Relaxed structures: Na2S

One point defect at a time was put into Na2S: S vacancy; Na vacancy; S interstitial. The perfect cell has 48 atoms. Its lattice was held, and the atoms relaxed.

A neutral S vacancy in Na2S (Fm-3m), 48-atom cell, relaxed in PBEsol (GPAW):
{"group": "Im-3m", "cell": {"a": 13.002}, "sites": [["Na", "16f", 0.1269, 0.1269, 0.1269], ["Na", "48k", 0.1247, 0.1247, 0.3753], ["S", "6b", 0, 0, 0.5], ["S", "24h", 0, 0.2504, 0.2504]]}

A neutral Na vacancy in Na2S (Fm-3m), 48-atom cell, spin-polarized, relaxed in PBEsol (GPAW):
{"group": "I-43m", "cell": {"a": 13.002}, "sites": [["Na", "6b", 0, 0, 0.5], ["Na", "8c", 0.2447, 0.2447, 0.7553], ["Na", "12d", 0, 0.25, 0.5], ["Na", "12e", 0, 0, 0.2335], ["Na", "24g", 0.0037, 0.2519, 0.2519], ["S", "8c", 0.1328, 0.1328, 0.1328], ["S", "24g", 0.1228, 0.1228, 0.6272]]}

A neutral S interstitial in Na2S (Fm-3m), 48-atom cell, relaxed in PBEsol (GPAW):
{"group": "Fmmm", "cell": {"a": 13.002, "b": 18.388, "c": 18.388}, "sites": [["Na", "16n", 0.1204, 0, 0.3782], ["Na", "16n", 0.1509, 0, 0.1491], ["Na", "16o", 0.1231, 0.1282, 0.5], ["Na", "16o", 0.1256, 0.116, 0], ["Na", "32p", 0.123, 0.1286, 0.2517], ["Na", "32p", 0.1244, 0.2468, 0.1234], ["S", "4b", 0, 0, 0.5], ["S", "8c", 0, 0.25, 0.25], ["S", "8h", 0, 0.2448, 0], ["S", "8i", 0, 0, 0.0573], ["S", "8i", 0, 0, 0.2549], ["S", "32p", 0.2446, 0.1264, 0.3742]]}
